Computed properties of Hg3S2Se (C2/c)

This crystal was modelled from Pb3S2Se (C2/c) by replacing Pb by Hg.

r2SCAN: meta-GGA DFT (our DFT code), gave the structure
HSE06: hybrid DFT (VASP), at the r2SCAN geometry
PBEsol: plane-wave DFT (our DFT code), relaxed for itself
PET-OMat-S: machine-learned potential, relaxed for itself

Computing times, on virtual CPUs of a shared AMD EPYC server
Method | k-points | One run
r2SCAN (our DFT code) | 4×4×4 | 88 s on 1 CPU
PBEsol (our DFT code) | 4×4×4 | 49 s on 1 CPU
r2SCAN+rVV10 (our DFT code) | 4×4×4 | 57 s on 1 CPU
TM (VASP) | 4×4×4 | not given
r2SCANh (VASP) | 3×3×2 | not given
HSE06 (VASP) | 3×3×2 | not given
PET-OMat-S | n/a | under 1 s on 1 CPU
One run is the wall time to compute the 12-atom cell from scratch, at fixed geometry with those k-points, plus any analysis of its bands, orbitals and charges, which differs between methods.

The cell's proportions changed by 25% as it relaxed. Spin-orbit coupling is left out of the properties listed below, though the crystal holds Hg. The formation energy's elemental references include the S8 molecule.

data_Hg3S2Se
_symmetry_space_group_name_H-M 'C2/c'
_symmetry_Int_Tables_number 15
_cell_length_a 7.335
_cell_length_b 13.228
_cell_length_c 7.299
_cell_angle_alpha 90
_cell_angle_beta 113.92
_cell_angle_gamma 90
loop_
_atom_site_label
_atom_site_fract_x
_atom_site_fract_y
_atom_site_fract_z
S1 0 0.0457 0.25
S2 0 0.3858 0.25
Se1 0 0.7126 0.25
Hg1 0 0.5 0
Hg2 0.0006 0.1632 0.4958

Property | r2SCAN | HSE06 | PBEsol | PET-OMat-S
Band gap (eV) | 1.69 | 2.36 | 0.94 | n/a
Formation energy (eV/atom) | −0.229 | n/a | −0.149 | −0.123
Volume per atom (Å³) | 26.97 | n/a | 24.71 | 30.29
Bulk modulus (GPa) | n/a | n/a | 21 | 9
Harmonic-mean electron mass (m_e) | 0.339 | n/a | 0.267 | n/a
Shear modulus (GPa) | n/a | n/a | 12 | 4

In r2SCAN the gap is indirect.

At 0 K, r2SCAN finds no imaginary vibration at the zone centre, though PBEsol finds it unstable, with imaginary vibration at the zone centre (down to 38i cm⁻¹).